Trigonal CdCo3O4 from first principles

The starting structure is that of CdPd3O4 (Pm-3n), with Pd replaced by Co.

Method
VASP relaxed the atoms and the lattice in PBE+U, with PBE PAW potentials (O, Co, Cd), a 520 eV cutoff, Gaussian smearing of 0.05 eV, U = 3.32 eV on Co d and 4×4×4 k-points along the computed cell's own vectors. r2SCAN was run once at that geometry, with no U, from the same starting spins. The spins are collinear and spin–orbit coupling is left out, so no moment has an orbital part. An atom's moment is the part within a sphere round it, so the atoms' moments needn't add up to the cell's. In a test, such moments on V to Ni lay typically 0.2 to 0.4 μB from measured ordered moments. In a test, a search of spin orders like the one below ended with antiparallel spins for three in four known antiferromagnets, and with parallel ones for seven in eight ferromagnets.

Computing times, on virtual CPUs of a shared server
Method | k-points | Work | Runs | Total CPU time
PBE+U (VASP) | 4×4×4 | 1 cell of 16 atoms, relaxed | 9 | 2.3 h
r2SCAN (VASP) | 4×4×4 | 1 cell of 16 atoms, fixed geometry | 1 | 21 min
A total includes any relaxation, mostly from another method's geometry, and further runs for band edges, spin states, other properties or references, whose cells and meshes can differ.

The PBE+U formation energy is against the pure elements, each relaxed by the same method but with no U on Co. It includes the fitted corrections of Wang et al. (2021) that the Materials Project uses: −0.687 eV for each O and −1.638 eV for each Co. In a test on known compounds, such values lay typically 0.05 eV per atom from measured enthalpies, and over 0.18 in one case of ten. It doesn't show whether the crystal is stable against other compounds.

Structure
The crystal is trigonal (R-3c). Its 16-atom cell in JSON:
{"lattice_angstrom": [[5.7025, -0.1096, -0.1096], [-0.1096, 5.7025, -0.1096], [-0.1096, -0.1096, 5.7025]], "species": ["O", "O", "O", "O", "O", "O", "O", "O", "Co", "Co", "Co", "Co", "Co", "Co", "Cd", "Cd"], "fractional": [[0.75, 0.2556, 0.2444], [0.2556, 0.2444, 0.75], [0.2444, 0.75, 0.2556], [0.75, 0.75, 0.75], [0.25, 0.7444, 0.7556], [0.7444, 0.7556, 0.25], [0.25, 0.25, 0.25], [0.7556, 0.25, 0.7444], [0.75, 0.0016, 0.4984], [0.4984, 0.75, 0.0016], [0.0016, 0.4984, 0.75], [0.9984, 0.5016, 0.25], [0.25, 0.9984, 0.5016], [0.5016, 0.25, 0.9984], [0.5, 0.5, 0.5], [0.0, 0.0, 0.0]]}

Spin moments in μB, in the same order of atoms:
PBE+U: −0.11 −0.11 −0.11 0.18 0.11 0.11 −0.18 0.11 2.66 2.66 2.66 −2.66 −2.66 −2.66 0.00 0.00
r2SCAN: −0.11 −0.11 −0.11 0.12 0.11 0.11 −0.12 0.11 2.35 2.35 2.35 −2.35 −2.35 −2.35 0.00 0.00

Results
Property | Method and value
Net spin moment of the 16-atom cell | PBE+U gives 0.00 μB, r2SCAN gives 0.00 μB
Formation energy | PBE+U gives −1.021 eV/atom
Volume | PBE+U gives 11.58 Å³ per atom

In PBE+U the state given has antiparallel spins that cancel, and a gap at the computed k-points. Its spins started with sizes of 4 μB on Co. The crystal was first relaxed from a start with parallel spins, and two other patterns of signs were then tried at that geometry. The lower lay 22 meV per atom of Co below the first state, so it was relaxed in its turn and is the one given. The first had parallel spins, with a net moment of 16.51 μB for this cell. An order that wasn't tried may lie lower. The relaxation kept the symmetry of the atoms and their starting spins. Any distortions of under 0.02 Å were then averaged out. The crystal started in the space group Pm-3n and ended in R-3c. That change may belong to this one state at 0 K, and need not be seen in a sample.